Relaxed structures: Fe7Co4Ni3

The amount of Mn in Fe7Co4Ni3 was varied, by putting it in place of one Fe atom (site 1 of 4) in cells of 28 and 14 atoms. In each cell the atoms and the lattice relaxed.

Mn substituting for Fe (site 1 of 4) in Fe7Co4Ni3 (P4/mmm), 7.14% Mn, spin-polarized, relaxed in PBE:
28
Lattice="-2.7466 2.7466 0 -2.7466 -2.7466 0 2.7466 0 21.5323" pbc="T T T"
Fe -2.747 0 0.003
Fe 0 0 0.002
Co -1.373 -1.373 1.494
Co -1.373 1.373 1.494
Fe -2.747 0 2.984
Fe 0 0 2.984
Co -1.373 -1.373 4.46
Co -1.373 1.373 4.46
Fe -2.747 0 5.97
Fe 0 0 5.971
Ni -1.373 -1.373 7.535
Ni -1.373 1.373 7.535
Fe -2.747 0 9.157
Fe 0 0 9.155
Ni -1.373 -1.373 10.753
Ni -1.373 1.373 10.753
Fe -2.747 0 12.36
Fe 0 0 12.364
Ni -1.373 -1.373 13.985
Ni -1.373 1.373 13.985
Mn 0 0 15.53
Fe -2.747 0 15.578
Co -1.373 -1.373 17.093
Co -1.373 1.373 17.093
Fe -2.747 0 18.563
Fe 0 0 18.552
Co -1.373 -1.373 20.053
Co -1.373 1.373 20.053

Mn substituting for Fe (site 1 of 4) in Fe7Co4Ni3 (P4/mmm), 14.3% Mn, spin-polarized, relaxed in PBE:
14
Lattice="2.7839 0 0 0 2.7839 0 0 0 21.068" pbc="T T T"
Fe 0 0 0.014
Co 1.392 1.392 1.482
Fe 0 0 2.943
Co 1.392 1.392 4.401
Fe 0 0 5.868
Ni 1.392 1.392 7.379
Fe 0 0 8.945
Ni 1.392 1.392 10.48
Fe 0 0 12.069
Ni 1.392 1.392 13.646
Mn 0 0 15.192
Co 1.392 1.392 16.735
Fe 0 0 18.156
Co 1.392 1.392 19.632
